Ti2CoN (Cmcm)

This crystal was modelled from Ti2ZnN (Cmcm) by replacing Zn by Co.

r2SCAN: meta-GGA DFT (our DFT code), gave the structure
HSE06: hybrid DFT (our DFT code), relaxed for itself
PBEsol: plane-wave DFT (our DFT code), relaxed for itself

Computing times, on virtual CPUs of a shared AMD EPYC server
Method | k-points | One run
r2SCAN (our DFT code) | 13×9×13 | 1.9 min on 1 CPU
r2SCAN (VASP) | 13×9×13 | not given
PBEsol (our DFT code) | 13×9×13 | 85 s on 1 CPU
OFR2 (VASP) | 13×9×13 | not given
HSE06 (our DFT code) | 11×7×11 | 40 s on 12 CPUs
HISS (our DFT code) | 11×7×11 | 51 s on 8 CPUs
RPA@r2SCAN (VASP) | n/a | not given
PBEsol+DMFT (w2dynamics) | 12×8×12 | not given
One run is the wall time to compute the 8-atom cell from scratch, at fixed geometry with those k-points, plus any analysis of its bands, orbitals and charges, which differs between methods. The RPA's time for a cell covers about twenty starts of its program, on the primitive cell and several k-meshes, which count as one run. DMFT's k-points and times are for primitive cells, which can have fewer atoms, and one run covers its bands and all the iterations of its loop.

The properties listed below are for a state with no moment on Co. HSE06 tends to make a metal's bands too wide and its moments too large, so a GGA is often nearer to measurement. The density of states is a broadened average over interpolated bands, and can be 20% or more from the value at the Fermi level itself.

data_Ti2CoN
_symmetry_space_group_name_H-M 'Cmcm'
_symmetry_Int_Tables_number 63
_cell_length_a 2.904
_cell_length_b 14.884
_cell_length_c 4.216
_cell_angle_alpha 90
_cell_angle_beta 90
_cell_angle_gamma 90
loop_
_atom_site_label
_atom_site_fract_x
_atom_site_fract_y
_atom_site_fract_z
N1 0 0.3018 0.25
Ti1 0 0.0939 0.75
Ti2 0 0.7044 0.25
Co1 0 0.5438 0.25

Property | Method and value
Formation energy (eV/atom) | r2SCAN gives −1.008, HSE06 gives −0.857, PBEsol gives −1.085
Volume per atom (Å³) | r2SCAN gives 11.39, HSE06 gives 11.20, PBEsol gives 11.19
Density of states within 0.4 eV of E_F (states/eV per atom) | r2SCAN gives 0.79, HSE06 gives 0.49, PBEsol gives 0.86

It has no band gap in r2SCAN, and the states at the Fermi level are mainly Ti d and Co d. It has none in HSE06 or HISS either. Dynamical mean-field theory (PBEsol+DMFT in w2dynamics; U = 8.1 eV and J = 0.88 eV on Co d; U = 4.6 eV and J = 0.57 eV on Ti d; a static U of 6 eV on N p) describes the paramagnet at 600 K. Such results depend on U and J, and some true Mott insulators stay metals. The paramagnet is a Fermi liquid. It has a mass enhancement of 1.3 and no large unscreened d moment.

At 0 K, r2SCAN finds it unstable, with imaginary vibration at the zone centre (down to 41i cm⁻¹). The RPA's numerical error is about 5 meV per atom in a crystal with a clear gap and 15 in one without, or at times three times that, so it doesn't resolve smaller differences. Its formation energies count from magnetic elements whose own energies can be 0.1 to 0.2 eV per atom off. In RPA@r2SCAN (VASP), at the r2SCAN geometry, this crystal's formation energy from the elements is −0.935 eV/atom.